Trigonal HgZnS2 from first principles

HgZnS2 was derived from CdZnS2 (P3m1; itself made from CdS by substitution) by replacing Cd by Hg.

Structure relaxed by PBEsol in the program GPAW. Also run on that structure: revTPSS (VASP). Relaxed separately: the machine-learned potential PET-MAD-S 1.6+D3(BJ).

Computing times, on virtual CPUs of a shared server
Method | k-points | One run
PBEsol (GPAW) | 9×9×5 | 83 s on 2 CPUs
revTPSS (VASP) | 9×9×5 | not given
PET-MAD-S 1.6+D3(BJ) | n/a | under 1 s on 1 CPU
One run is the wall time to compute the 4-atom cell from scratch, at fixed geometry with those k-points, plus any analysis of its bands, orbitals and charges, which differs between methods.

Spin-orbit coupling is left out of the properties listed below, though the crystal holds Hg. The formation energy's elemental references include the S8 molecule.

{"space_group": "P3m1 (No. 156)", "abc_angstrom": [3.948, 3.948, 6.587], "angles": [90, 90, 120], "sites": [["S", "1a", 0, 0, 0.1508], ["S", "1c", 0.6667, 0.3333, 0.6063], ["Zn", "1a", 0, 0, 0.5015], ["Hg", "1c", 0.6667, 0.3333, 0.9874]]}

Zn has 4 S at 2.31 to 2.38 Å; Hg has 4 S at 2.51 to 2.52 Å.

Property | Method and value
Band gap (eV) | PBEsol gives 0.42, revTPSS gives 0.59
Formation energy (eV/atom) | PBEsol gives −0.486, PET-MAD-S 1.6+D3(BJ) gives −0.625
Volume per atom (Å³) | PBEsol gives 22.23, PET-MAD-S 1.6+D3(BJ) gives 22.27
Bulk modulus (GPa) | PET-MAD-S 1.6+D3(BJ) gives 65
Harmonic-mean electron mass (m_e) | PBEsol gives 0.069, revTPSS gives 0.086
Harmonic-mean hole mass (m_e) | PBEsol gives 0.19, revTPSS gives 0.24

In PBEsol the gap is direct; the valence edge is mainly S p and Hg d; the conduction edge is mainly S s and Hg s. The force field Stillinger-Weber disagrees on the bulk modulus, giving 87 GPa.

At 0 K, PET-MAD-S 1.6+D3(BJ) finds no imaginary vibration in a supercell of 32 atoms.